Computed properties of CuCrGe2O6 (R3)

The starting structure is that of MnTiO3 (R-3), with Ti replaced by Ge and Mn replaced by equal parts of Cu and Cr in one ordered arrangement.

How was it computed?
The geometry is from PBE (VASP, 520 eV cutoff) under symmetry constraints. Values from the machine-learned potential PET-OMat-S follow a separate relaxation.

Computing times, on virtual CPUs of a shared server
Method | k-points | One run
PBE (VASP) | 8×8×8 | 3.7 min on 8 CPUs
revTPSS (VASP) | 8×8×8 | 8.3 min on 16 CPUs
PET-OMat-S | n/a | under 1 s on 1 CPU
One run is the wall time to compute the 10-atom cell from scratch, at fixed geometry with those k-points, plus any analysis of its bands, orbitals and charges, which differs between methods.

In PBE, the conduction edge lies off the points of symmetry and was only roughly located, which at times puts the electron mass 10% or more off. The spins were started parallel, and another order may lie lower.

What does the calculation predict?
Property | Method and value
Band gap (eV) | PBE gives 0.39
Formation energy (eV/atom) | PBE gives −1.416
Spin moment per atom (μB) | PBE gives 0.30
Volume per atom (Å³) | PBE gives 10.18, PET-OMat-S gives 10.28
Bulk modulus (GPa) | PET-OMat-S gives 156
Harmonic-mean electron mass (m_e) | PBE gives 1.441

In PBE the valence edge is mainly Cu d; the conduction edge is mainly Cr d. The force field rigid-ion Morse disagrees on the volume per atom, giving 9.28 Å³. Local-orbital LDA in the program CP2K disagrees on the volume per atom, giving 9.43 Å³.

What is known of its stability?
At 0 K, PET-OMat-S finds no imaginary vibration in a supercell of 80 atoms.

Where are the atoms?
The crystal is trigonal (R3). Its primitive cell in extended XYZ format, in Å:
10
Lattice="2.514 -1.4515 -4.6482 -2.514 -1.4515 -4.6482 0 2.903 -4.6482" pbc="T T T"
O 0.815 -1.523 -5.984
O 0.911 1.467 -5.984
O -1.726 0.056 -5.984
O -0.896 1.725 -8.127
O 1.942 -0.087 -8.127
O -1.046 -1.638 -8.127
Cr 0 0 -4.914
Cu 0 0 -8.542
Ge 0 0 -11.781
Ge 0 0 -2.154